Computed properties of Rb4HICl2 (Cmmm)

This crystal was derived from Rb4HCl3 (Cmmm) by replacing 33.3% of the Cl by I in an ordered pattern.

Our DFT code relaxed the cell in r2SCAN, with our DFT code's soft PAW datasets, plane waves to 500 eV, Gaussian smearing of 0.02 eV. That geometry also served for the hybrid HSE06 (our DFT code). A copy was also relaxed with PBEsol (our DFT code).

Computing times, on virtual CPUs of a shared Intel Xeon server
Method | k-points | One run
r2SCAN (our DFT code) | 3×3×5 | 87 s on 1 CPU
PBEsol (our DFT code) | 3×3×5 | 56 s on 1 CPU
rSCAN (Quantum ESPRESSO) | 3×3×5 | not given
HSE06 (our DFT code) | 2×2×3 | 1.8 min on 1 CPU
RS-DDH (VASP) | 2×2×3 | not given
One run is the wall time to compute the 8-atom cell from scratch, at fixed geometry with those k-points, plus any analysis of its bands, orbitals and charges, which differs between methods. One run of RS-DDH (VASP) leaves out the run for its permittivity.

Spin-orbit coupling is left out of the properties listed below, though the crystal holds I. The formation energy's elemental references include the I2 molecule.

Property | Method and value
Band gap (eV) | r2SCAN gives 4.29, HSE06 gives 4.85, PBEsol gives 3.74
Formation energy (eV/atom) | r2SCAN gives −1.616, PBEsol gives −1.431
Volume per atom (Å³) | r2SCAN gives 37.22, PBEsol gives 35.86
Mean static permittivity | r2SCAN gives 5.7, PBEsol gives 6.3
Bulk modulus (GPa) | PBEsol gives 13
Long-wavelength refractive index | r2SCAN gives 1.57, PBEsol gives 1.63

In r2SCAN the gap is indirect. The hybrid RS-DDH in the program VASP disagrees on the band gap, giving 6.60 eV.

At 0 K, r2SCAN finds no imaginary vibration at the zone centre.

The crystal is orthorhombic (Cmmm). Its primitive cell in JSON:
{"lattice_angstrom": [[4.7393, -6.6734, 0.0], [4.7393, 6.6734, 0.0], [0.0, 0.0, 4.7069]], "species": ["H", "I", "Cl", "Cl", "Rb", "Rb", "Rb", "Rb"], "fractional": [[0.5, 0.5, 0.5], [0.0, 0.0, 0.5], [0.0, 0.5, 0.0], [0.5, 0.0, 0.0], [0.2825, 0.2825, 0.0], [0.7175, 0.7175, 0.0], [0.7334, 0.2666, 0.5], [0.2666, 0.7334, 0.5]]}